Relaxed structures: Si7C

Biaxial strain was applied to Si7C in the (001) plane. Positive strain is tensile. Indices refer to the conventional cell of the ordered crystal (P-43m). The atoms and the rest of the lattice relaxed, so that the only stress is the imposed one.

Si7C (P-43m), relaxed in LDA (GPAW):
{"group": "P-43m", "cell": {"a": 5.134}, "sites": [["C", "1a", 0, 0, 0], ["Si", "3c", 0, 0.5, 0.5], ["Si", "4e", 0.2238, 0.2238, 0.2238]]}

Si7C (P-43m), -1.5% biaxial strain in the (001) plane, relaxed in r2SCAN (VASP):
{"group": "P-42m", "cell": {"a": 5.094, "c": 5.222}, "sites": [["C", "1c", 0, 0, 0.5], ["Si", "1b", 0.5, 0.5, 0.5], ["Si", "2e", 0, 0.5, 0], ["Si", "4n", 0.2247, 0.2247, 0.7248]]}

Si7C (P-43m), -1.5% biaxial strain in the (001) plane, relaxed in PBEsol (ABINIT):
{"group": "P-42m", "cell": {"a": 5.081, "c": 5.222}, "sites": [["C", "1c", 0, 0, 0.5], ["Si", "1b", 0.5, 0.5, 0.5], ["Si", "2e", 0, 0.5, 0], ["Si", "4n", 0.2234, 0.2234, 0.7237]]}

Si7C (P-43m), -1.5% biaxial strain in the (001) plane, relaxed in LDA (GPAW):
{"group": "P-42m", "cell": {"a": 5.057, "c": 5.197}, "sites": [["C", "1c", 0, 0, 0.5], ["Si", "1b", 0.5, 0.5, 0.5], ["Si", "2e", 0, 0.5, 0], ["Si", "4n", 0.2235, 0.2235, 0.7237]]}

Si7C (P-43m), -1.5% biaxial strain in the (001) plane, relaxed in MS2 (GPAW):
{"group": "P-42m", "cell": {"a": 5.089, "c": 5.225}, "sites": [["C", "1c", 0, 0, 0.5], ["Si", "1b", 0.5, 0.5, 0.5], ["Si", "2e", 0, 0.5, 0], ["Si", "4n", 0.2249, 0.2249, 0.725]]}

Si7C (P-43m), -3% biaxial strain in the (001) plane, relaxed in r2SCAN (VASP):
{"group": "P-42m", "cell": {"a": 5.017, "c": 5.277}, "sites": [["C", "1c", 0, 0, 0.5], ["Si", "1b", 0.5, 0.5, 0.5], ["Si", "2e", 0, 0.5, 0], ["Si", "4n", 0.2243, 0.2243, 0.7246]]}

Si7C (P-43m), -3% biaxial strain in the (001) plane, relaxed in PBEsol (ABINIT):
{"group": "P-42m", "cell": {"a": 5.004, "c": 5.286}, "sites": [["C", "1c", 0, 0, 0.5], ["Si", "1b", 0.5, 0.5, 0.5], ["Si", "2e", 0, 0.5, 0], ["Si", "4n", 0.2229, 0.2229, 0.7234]]}

Si7C (P-43m), -3% biaxial strain in the (001) plane, relaxed in LDA (GPAW):
{"group": "P-42m", "cell": {"a": 4.98, "c": 5.261}, "sites": [["C", "1c", 0, 0, 0.5], ["Si", "1b", 0.5, 0.5, 0.5], ["Si", "2e", 0, 0.5, 0], ["Si", "4n", 0.223, 0.223, 0.7235]]}

Si7C (P-43m), -3% biaxial strain in the (001) plane, relaxed in MS2 (GPAW):
{"group": "P-42m", "cell": {"a": 5.011, "c": 5.281}, "sites": [["C", "1c", 0, 0, 0.5], ["Si", "1b", 0.5, 0.5, 0.5], ["Si", "2e", 0, 0.5, 0], ["Si", "4n", 0.2244, 0.2244, 0.7249]]}

Si7C (P-43m), -4.5% biaxial strain in the (001) plane, relaxed in r2SCAN (VASP):
{"group": "P-42m", "cell": {"a": 4.939, "c": 5.334}, "sites": [["C", "1c", 0, 0, 0.5], ["Si", "1b", 0.5, 0.5, 0.5], ["Si", "2e", 0, 0.5, 0], ["Si", "4n", 0.2238, 0.2238, 0.7243]]}

Si7C (P-43m), -4.5% biaxial strain in the (001) plane, relaxed in PBEsol (ABINIT):
{"group": "P-42m", "cell": {"a": 4.927, "c": 5.355}, "sites": [["C", "1c", 0, 0, 0.5], ["Si", "1b", 0.5, 0.5, 0.5], ["Si", "2e", 0, 0.5, 0], ["Si", "4n", 0.2223, 0.2223, 0.7232]]}

Si7C (P-43m), -4.5% biaxial strain in the (001) plane, relaxed in LDA (GPAW):
{"group": "P-42m", "cell": {"a": 4.903, "c": 5.333}, "sites": [["C", "1c", 0, 0, 0.5], ["Si", "1b", 0.5, 0.5, 0.5], ["Si", "2e", 0, 0.5, 0], ["Si", "4n", 0.2223, 0.2223, 0.7232]]}

Si7C (P-43m), -4.5% biaxial strain in the (001) plane, relaxed in MS2 (GPAW):
{"group": "P-42m", "cell": {"a": 4.934, "c": 5.339}, "sites": [["C", "1c", 0, 0, 0.5], ["Si", "1b", 0.5, 0.5, 0.5], ["Si", "2e", 0, 0.5, 0], ["Si", "4n", 0.2239, 0.2239, 0.7247]]}

Si7C (P-43m), -4.5% biaxial strain in the (001) plane, other dimensions held, relaxed in r2SCAN (VASP):
{"group": "P-42m", "cell": {"a": 4.939, "c": 5.172}, "sites": [["C", "1c", 0, 0, 0.5], ["Si", "1b", 0.5, 0.5, 0.5], ["Si", "2e", 0, 0.5, 0], ["Si", "4n", 0.2236, 0.2236, 0.724]]}

Si7C (P-43m), -4.5% biaxial strain in the (001) plane, other dimensions held, relaxed in PBEsol (ABINIT):
{"group": "P-42m", "cell": {"a": 4.927, "c": 5.159}, "sites": [["C", "1c", 0, 0, 0.5], ["Si", "1b", 0.5, 0.5, 0.5], ["Si", "2e", 0, 0.5, 0], ["Si", "4n", 0.2224, 0.2224, 0.723]]}

Si7C (P-43m), -4.5% biaxial strain in the (001) plane, other dimensions held, relaxed in LDA (GPAW):
{"group": "P-42m", "cell": {"a": 4.903, "c": 5.134}, "sites": [["C", "1c", 0, 0, 0.5], ["Si", "1b", 0.5, 0.5, 0.5], ["Si", "2e", 0, 0.5, 0], ["Si", "4n", 0.2225, 0.2225, 0.7231]]}

Si7C (P-43m), -4.5% biaxial strain in the (001) plane, other dimensions held, relaxed in MS2 (GPAW):
{"group": "P-42m", "cell": {"a": 4.934, "c": 5.166}, "sites": [["C", "1c", 0, 0, 0.5], ["Si", "1b", 0.5, 0.5, 0.5], ["Si", "2e", 0, 0.5, 0], ["Si", "4n", 0.2237, 0.2237, 0.7242]]}
